Fe3Co4In (Pmmm)

Fe3Co4In was built from Fe3Rh4In (Pmmm; itself made from FeRh by substitution) by replacing Rh by Ir, then replacing Ir by Co.

How was it computed?
We optimised the atoms and lattice with plane-wave PBEsol, keeping the symmetry. We then ran r2SCAN on the result.

Computing times, on virtual CPUs of a shared Intel Xeon (Granite Rapids) server
Method | k-points | One run
PBEsol | 12×9×4 | 82 s on 6 CPUs
r2SCAN | 12×9×4 | 3.1 min on 2 CPUs
One run is the wall time to compute the 8-atom cell from scratch, at fixed geometry with those k-points, plus any analysis of its bands, orbitals and charges, which differs between methods.

The density of states is a broadened average over interpolated bands, and can be 20% or more from the value at the Fermi level itself. Bulk Fe3Co4In was computed with parallel spins. At its relaxed geometry under PBEsol, one antiparallel start ends about 35 meV per magnetic atom higher, and no other order was tried.

Where are the atoms?
The crystal is orthorhombic (Pmmm). Its primitive cell in POSCAR format:
Fe3Co4In
1.0
2.9065 0 0
0 4.067 0
0 0 8.0812
Fe Co In
3 4 1
Direct
0 0 0.7445
0 0 0.2555
0 0.5 0.5
0.5 0 0
0.5 0.5 0.2699
0.5 0 0.5
0.5 0.5 0.7301
0 0.5 0

What is known of its stability?
In PBEsol it is unstable against its elements.

What does the calculation predict?
Property | PBEsol | r2SCAN
Formation energy (eV/atom) | 0.059 | n/a
Spin moment per atom (μB) | 1.79 | 1.87
Volume per atom (Å³) | 11.94 | n/a
Density of states within 0.4 eV of E_F (states/eV per atom) | 0.63 | 0.29

It has no band gap in PBEsol, and the states at the Fermi level are mainly Fe d and Co d. The machine-learned potential SevenNet-l3i5 has no result, as it relaxes the crystal to another structure.